Relaxed structures: WMo3Se4Te4

The amount of Bi in WMo3Se4Te4 was varied, by putting it in place of one Se atom (site 2 of 2) in cells of 36 and 12 atoms. In each cell the atoms and the lattice relaxed.

Bi substituting for Se (site 2 of 2) in WMo3Se4Te4 (P-6m2), 8.33% Bi, spin-polarized, relaxed in rev-vdW-DF2 (VASP):
{"group": "P31m", "cell": {"a": 5.954, "c": 26.949}, "sites": [["Bi", "1a", 0, 0, 0.5691], ["Mo", "1a", 0, 0, 0.2481], ["Mo", "1a", 0, 0, 0.7525], ["Mo", "2b", "1/3", "2/3", 0.2483], ["Mo", "2b", "1/3", "2/3", 0.7531], ["Mo", "3c", 0, 0.3454, 0.496], ["Se", "1a", 0, 0, 0.4395], ["Se", "2b", "1/3", "2/3", 0.4346], ["Se", "2b", "1/3", "2/3", 0.5574], ["Se", "3c", 0, 0.3325, 0.8127], ["Se", "3c", 0, 0.3335, 0.1885], ["Te", "1a", 0, 0, 0.0701], ["Te", "1a", 0, 0, 0.9318], ["Te", "2b", "1/3", "2/3", 0.0701], ["Te", "2b", "1/3", "2/3", 0.9318], ["Te", "3c", 0, 0.3327, 0.3177], ["Te", "3c", 0, 0.3348, 0.6835], ["W", "3c", 0, 0.3334, 0.001]]}

Bi substituting for Se (site 2 of 2) in WMo3Se4Te4 (P-6m2), 25% Bi, relaxed in rev-vdW-DF2 (VASP):
12
Lattice="3.4329 0 0 -1.7164 2.973 0 0 0 27.5844" pbc="T T T"
Te 0 1.982 1.791
Se 0 0 5.041
Mo 0 1.982 6.658
Te 0 0 8.528
Bi 0 1.982 12.018
Mo 0 0 14.212
Se 0 1.982 15.765
Te 0 0 18.928
Mo 0 1.982 20.794
Se 0 0 22.411
Te 0 1.982 25.644
W 0 0 27.51
